Crystal record: RuNi2Cu (P4/mmm)

The starting structure is a calculated one from the Alexandria database (agm003177926).

Method
Structure relaxed by r2SCAN in the program VASP. Also run on that structure: the hybrid HSE06 (VASP). Relaxed separately: the machine-learned potential MACE-MPA-0.

Computing times, on virtual CPUs of a shared Intel Xeon server
Method | k-points | One run
r2SCAN (VASP) | 15×15×6 | not given
r2SCAN (GPAW) | 15×15×6 | 93 s on 6 CPUs
OFR2 (VASP) | 15×15×6 | not given
HSE06 (VASP) | 14×14×6 | not given
MACE-MPA-0 | n/a | under 1 s on 1 CPU
One run is the wall time to compute the 4-atom cell from scratch, at fixed geometry with those k-points, plus any analysis of its bands, orbitals and charges, which differs between methods. HSE06 (VASP) takes its exact exchange from every second k-point along each axis.

The properties listed below are for a state with no moment on Ni. The Fermi velocity is from interpolated bands, which at times puts it 10 to 20% too low. HSE06 tends to make a metal's bands too wide and its moments too large, so a GGA is often nearer to measurement. The density of states is a broadened average over interpolated bands, and can be 20% or more from the value at the Fermi level itself.

Structure
data_RuNi2Cu
_symmetry_space_group_name_H-M 'P4/mmm'
_symmetry_Int_Tables_number 123
_cell_length_a 2.582
_cell_length_b 2.582
_cell_length_c 6.921
_cell_angle_alpha 90
_cell_angle_beta 90
_cell_angle_gamma 90
loop_
_atom_site_label
_atom_site_fract_x
_atom_site_fract_y
_atom_site_fract_z
Ni1 0 0 0.2548
Cu1 0.5 0.5 0.5
Ru1 0.5 0.5 0

Properties
Property | Method and value
Formation energy (eV/atom) | r2SCAN gives 0.103, MACE-MPA-0 gives 0.083
Volume per atom (Å³) | r2SCAN gives 11.53, MACE-MPA-0 gives 12.04
Bulk modulus (GPa) | MACE-MPA-0 gives 188
Density of states at E_F (states/eV per atom) | r2SCAN gives 1.14, HSE06 gives 0.57
Shear modulus (GPa) | MACE-MPA-0 gives 88
Debye temperature from elasticity (K) | MACE-MPA-0 gives 437
Highest phonon at Γ (cm⁻¹) | MACE-MPA-0 gives 213
Mean Fermi velocity (10⁵ m/s) | r2SCAN gives 2.6, HSE06 gives 4.8

It has no band gap in r2SCAN, and the states at the Fermi level are mainly Ni d and Ru d. It has none in HSE06 either. Local-orbital LDA in the program SIESTA disagrees on the bulk modulus, giving 264 GPa. The hybrid sX-LDA in the program VASP has no result, as it failed a test of convergence.

Stability
At 0 K, local-orbital LDA in the program SIESTA finds no imaginary vibration at the zone centre. In r2SCAN it is unstable against its elements.